Relaxed structures: WMo3N4

One point defect at a time was put into WMo3N4: W-on-Mo antisite (site 1 of 2); Mo-on-W antisite; O interstitial. The perfect cell has 32 atoms. Its lattice was held, and the atoms relaxed.

A neutral W-on-Mo antisite (site 1 of 2) in WMo3N4 (P-3m1), 32-atom cell, relaxed in LDA (VASP):
{"group": "P3m1", "cell": {"a": 5.641, "c": 11.31}, "sites": [["Mo", "1a", 0, 0, 0.7514], ["Mo", "1a", 0, 0, 0.9988], ["Mo", "3d", 0.0002, 0.5001, 0.7514], ["Mo", "3d", 0.0007, 0.5003, 0.9998], ["Mo", "3d", 0.5005, 0.0009, 0.2486], ["N", "1b", "1/3", "2/3", 0.6293], ["N", "1b", "1/3", "2/3", 0.8717], ["N", "1c", "2/3", "1/3", 0.1275], ["N", "1c", "2/3", "1/3", 0.3719], ["N", "3d", 0.1658, 0.3315, 0.3702], ["N", "3d", 0.1658, 0.3315, 0.1289], ["N", "3d", 0.3337, 0.1669, 0.6288], ["N", "3d", 0.3337, 0.1669, 0.8719], ["W", "1a", 0, 0, 0.2486], ["W", "1a", 0, 0, 0.5011], ["W", "3d", 0.0007, 0.5003, 0.5002]]}

A neutral Mo-on-W antisite in WMo3N4 (P-3m1), 32-atom cell, relaxed in LDA (VASP):
{"group": "P-3m1", "cell": {"a": 5.641, "c": 11.31}, "sites": [["Mo", "1a", 0, 0, 0], ["Mo", "1b", 0, 0, 0.5], ["Mo", "2c", 0, 0, 0.2494], ["Mo", "3e", 0, 0.5, 0], ["Mo", "6i", 0.0006, 0.5003, 0.2488], ["N", "2d", "1/3", "2/3", 0.6287], ["N", "2d", "1/3", "2/3", 0.8717], ["N", "6i", 0.1665, 0.333, 0.1284], ["N", "6i", 0.1675, 0.335, 0.371], ["W", "3f", 0, 0.5, 0.5]]}

A neutral O interstitial in WMo3N4 (P-3m1), 32-atom cell, relaxed in LDA (VASP):
{"group": "P3m1", "cell": {"a": 5.641, "c": 11.31}, "sites": [["Mo", "1b", "1/3", "2/3", 0.2442], ["Mo", "1b", "1/3", "2/3", 0.7485], ["Mo", "1b", "1/3", "2/3", 0.9917], ["Mo", "3d", 0.3305, 0.1652, 0.7518], ["Mo", "3d", 0.3346, 0.1673, 0.9946], ["Mo", "3d", 0.3551, 0.1776, 0.2337], ["N", "1a", 0, 0, 0.1134], ["N", "1a", 0, 0, 0.4354], ["N", "1c", "2/3", "1/3", 0.6397], ["N", "1c", "2/3", "1/3", 0.8687], ["N", "3d", 0.0045, 0.5023, 0.1184], ["N", "3d", 0.1669, 0.3338, 0.8692], ["N", "3d", 0.167, 0.3339, 0.6276], ["N", "3d", 0.5005, 0.001, 0.3701], ["O", "1a", 0, 0, 0.3161], ["W", "1b", "1/3", "2/3", 0.4956], ["W", "3d", 0.3617, 0.1808, 0.5087]]}
